Relaxed structures: Pb4SSe2Te

In Pb4SSe2Te, one S atom in 4 was replaced by P, As or Br. All runs used one cell of 32 atoms, in which the atoms and the lattice relaxed.

Pb4SSe2Te (Pmmm), relaxed in r2SCAN (VASP):
{"group": "Pmmm", "cell": {"a": 4.386, "b": 6.251, "c": 8.791}, "sites": [["Pb", "1a", 0, 0, 0], ["Pb", "1c", 0, 0, 0.5], ["Pb", "2t", 0.5, 0.5, 0.2702], ["S", "1g", 0, 0.5, 0.5], ["Se", "2s", 0.5, 0, 0.2527], ["Te", "1e", 0, 0.5, 0]]}

P substituting for S in Pb4SSe2Te (Pmmm), 1 in 4, relaxed in r2SCAN (VASP):
{"group": "Fmmm", "cell": {"a": 12.462, "b": 17.468, "c": 17.594}, "sites": [["P", "4b", 0, 0, 0.5], ["Pb", "8d", 0.25, 0, 0.25], ["Pb", "8e", 0.25, 0.25, 0], ["Pb", "8f", 0.25, 0.25, 0.25], ["Pb", "8g", 0.2394, 0, 0.5], ["Pb", "16m", 0, 0.1231, 0.3872], ["Pb", "16m", 0, 0.1238, 0.1133], ["S", "4a", 0, 0, 0], ["S", "8h", 0, 0.2497, 0.5], ["Se", "32p", 0.2499, 0.1253, 0.1241], ["Te", "8c", 0, 0.25, 0.25], ["Te", "8i", 0, 0, 0.2495]]}

P substituting for S in Pb4SSe2Te (Pmmm), 1 in 4, relaxed in PBEsol (VASP):
{"group": "Fmmm", "cell": {"a": 12.303, "b": 17.25, "c": 17.374}, "sites": [["P", "4b", 0, 0, 0.5], ["Pb", "8d", 0.25, 0, 0.25], ["Pb", "8e", 0.25, 0.25, 0], ["Pb", "8f", 0.25, 0.25, 0.25], ["Pb", "8g", 0.2407, 0, 0.5], ["Pb", "16m", 0, 0.1232, 0.3872], ["Pb", "16m", 0, 0.1241, 0.1134], ["S", "4a", 0, 0, 0], ["S", "8h", 0, 0.2499, 0.5], ["Se", "32p", 0.2498, 0.1252, 0.1244], ["Te", "8c", 0, 0.25, 0.25], ["Te", "8i", 0, 0, 0.2497]]}

As substituting for S in Pb4SSe2Te (Pmmm), 1 in 4, relaxed in r2SCAN (VASP):
{"group": "Fmmm", "cell": {"a": 12.477, "b": 17.509, "c": 17.61}, "sites": [["As", "4b", 0, 0, 0.5], ["Pb", "8d", 0.25, 0, 0.25], ["Pb", "8e", 0.25, 0.25, 0], ["Pb", "8f", 0.25, 0.25, 0.25], ["Pb", "8g", 0.2438, 0, 0.5], ["Pb", "16m", 0, 0.1238, 0.1136], ["Pb", "16m", 0, 0.1251, 0.3858], ["S", "4a", 0, 0, 0], ["S", "8h", 0, 0.2499, 0], ["Se", "32p", 0.2496, 0.1254, 0.1243], ["Te", "8c", 0, 0.25, 0.25], ["Te", "8i", 0, 0, 0.2495]]}

As substituting for S in Pb4SSe2Te (Pmmm), 1 in 4, relaxed in PBEsol (VASP):
{"group": "Fmmm", "cell": {"a": 12.317, "b": 17.297, "c": 17.394}, "sites": [["As", "4b", 0, 0, 0.5], ["Pb", "8d", 0.25, 0, 0.25], ["Pb", "8e", 0.25, 0.25, 0], ["Pb", "8f", 0.25, 0.25, 0.25], ["Pb", "8g", 0.2454, 0, 0.5], ["Pb", "16m", 0, 0.124, 0.1137], ["Pb", "16m", 0, 0.1254, 0.3858], ["S", "4a", 0, 0, 0], ["S", "8h", 0, 0.2498, 0], ["Se", "32p", 0.2495, 0.1254, 0.1246], ["Te", "8c", 0, 0.25, 0.25], ["Te", "8i", 0, 0, 0.2497]]}

Br substituting for S in Pb4SSe2Te (Pmmm), 1 in 4, relaxed in r2SCAN (VASP):
{"group": "Fmmm", "cell": {"a": 12.564, "b": 17.589, "c": 17.714}, "sites": [["Br", "4a", 0, 0, 0], ["Pb", "8d", 0.25, 0, 0.25], ["Pb", "8e", 0.25, 0.25, 0], ["Pb", "8f", 0.25, 0.25, 0.25], ["Pb", "8g", 0.2309, 0, 0.5], ["Pb", "16m", 0, 0.1163, 0.375], ["Pb", "16m", 0, 0.1198, 0.1325], ["S", "4b", 0, 0, 0.5], ["S", "8i", 0, 0, 0.2508], ["Se", "32p", 0.25, 0.1236, 0.125], ["Te", "8c", 0, 0.25, 0.25], ["Te", "8h", 0, 0.249, 0]]}

Br substituting for S in Pb4SSe2Te (Pmmm), 1 in 4, relaxed in PBEsol (VASP):
{"group": "Fmmm", "cell": {"a": 12.4, "b": 17.369, "c": 17.476}, "sites": [["Br", "4a", 0, 0, 0], ["Pb", "8d", 0.25, 0, 0.25], ["Pb", "8e", 0.25, 0.25, 0], ["Pb", "8f", 0.25, 0.25, 0.25], ["Pb", "8g", 0.2317, 0, 0.5], ["Pb", "16m", 0, 0.116, 0.375], ["Pb", "16m", 0, 0.1195, 0.132], ["S", "4b", 0, 0, 0.5], ["S", "8i", 0, 0, 0.2511], ["Se", "32p", 0.2499, 0.1239, 0.1249], ["Te", "8c", 0, 0.25, 0.25], ["Te", "8h", 0, 0.2488, 0]]}
